Relaxed structures: TaOI2

Sheets with different numbers of (100) layers were taken from layered TaOI2, stacked as in the bulk. Each sheet stands free in vacuum, and its atoms and in-plane lattice relaxed.

TaOI2 (C2/m), relaxed in HSE06+D3 (VASP):
{"group": "C2/m", "cell": {"a": 15.856, "b": 3.863, "c": 7.441, "beta": 105.27}, "sites": [["I", "4i", 0.122, 0, 0.068], ["I", "4i", 0.15, 0, 0.5853], ["O", "4i", 0.0003, 0.5, 0.2876], ["Ta", "4i", 0.0002, 0, 0.2946]]}

TaOI2 (C2/m), relaxed in rVV10 (our DFT code):
{"group": "C2/m", "cell": {"a": 15.426, "b": 3.906, "c": 7.559, "beta": 105.48}, "sites": [["I", "4i", 0.129, 0, 0.0688], ["I", "4i", 0.1573, 0, 0.5883], ["O", "4i", 0.001, 0.5, 0.2864], ["Ta", "4i", 0.0006, 0, 0.294]]}

TaOI2 (C2/m), relaxed in r2SCAN+D3(BJ) (our DFT code):
{"group": "C2/m", "cell": {"a": 15.514, "b": 3.866, "c": 7.467, "beta": 105.3}, "sites": [["I", "4i", 0.1257, 0, 0.068], ["I", "4i", 0.1539, 0, 0.5862], ["O", "4i", 0.0006, 0.5, 0.2874], ["Ta", "4i", 0.0004, 0, 0.2945]]}

A sheet of TaOI2 (C2/m), 1 layer, relaxed in HSE06+D3 (VASP):
8
Lattice="3.8637 0 0 0 7.4326 0 0 0 17.6785" pbc="T T F"
I 0 3.716 6.537
I 0 0 6.971
O 1.932 2.14 8.839
Ta 0 2.188 8.839
Ta 0 5.244 8.839
O 1.932 5.293 8.839
I 0 0 10.708
I 0 3.716 11.142

A sheet of TaOI2 (C2/m), 1 layer, relaxed in rVV10 (our DFT code):
8
Lattice="3.9054 0 0 0 7.5275 0 0 0 17.6785" pbc="T T F"
I 0 3.764 6.487
I 0 0 6.924
Ta 0 2.212 8.839
O 1.953 2.159 8.839
Ta 0 5.316 8.839
O 1.953 5.369 8.839
I 0 0 10.755
I 0 3.764 11.192

A sheet of TaOI2 (C2/m), 1 layer, relaxed in r2SCAN+D3(BJ) (our DFT code):
8
Lattice="3.8675 0 0 0 7.4569 0 0 0 17.6785" pbc="T T F"
I 0 3.728 6.524
I 0 0 6.961
O 1.934 2.148 8.839
Ta 0 2.195 8.839
Ta 0 5.262 8.839
O 1.934 5.309 8.839
I 0 0 10.717
I 0 3.728 11.154

A sheet of TaOI2 (C2/m), 2 layers, relaxed in HSE06+D3 (VASP):
16
Lattice="3.8633 0 0 0 7.4347 0 0 0 25.1114" pbc="T T F"
I 0 3.677 6.401
I 0 7.392 6.835
Ta 0 2.147 8.7
O 1.932 2.096 8.702
Ta 0 5.204 8.704
O 1.932 5.254 8.706
I 0 7.396 10.571
I 0 3.671 10.999
I 1.932 5.788 14.112
I 1.932 2.063 14.54
O 0 4.204 16.406
Ta 1.932 4.255 16.408
Ta 1.932 7.312 16.411
O 0 7.362 16.409
I 1.932 2.066 18.277
I 1.932 5.781 18.71

A sheet of TaOI2 (C2/m), 2 layers, relaxed in rVV10 (our DFT code):
16
Lattice="3.9054 0 0 0 7.5407 0 0 0 25.1114" pbc="T T F"
I 0 3.777 6.475
I 0 -0.001 6.912
Ta 0 2.216 8.82
O 1.953 2.161 8.822
Ta 0 5.327 8.829
O 1.953 5.383 8.836
I 0 0.009 10.747
I 0 3.757 11.169
I 1.953 5.836 13.943
I 1.953 2.043 14.365
O 0 4.21 16.275
Ta 1.953 4.266 16.282
O 0 7.432 16.29
Ta 1.953 7.377 16.291
I 1.953 2.053 18.199
I 1.953 5.816 18.637

A sheet of TaOI2 (C2/m), 2 layers, relaxed in r2SCAN+D3(BJ) (our DFT code):
16
Lattice="3.8666 0 0 0 7.4606 0 0 0 25.1114" pbc="T T F"
I 0 3.719 6.496
I 0 7.445 6.932
O 1.933 2.131 8.806
Ta 0 2.181 8.805
Ta 0 5.249 8.811
O 1.933 5.301 8.814
I 0 7.451 10.69
I 0 3.707 11.114
I 1.933 5.785 13.997
I 1.933 2.04 14.421
O 0 4.19 16.297
Ta 1.933 4.242 16.301
Ta 1.933 7.31 16.306
O 0 7.361 16.305
I 1.933 2.047 18.18
I 1.933 5.772 18.616
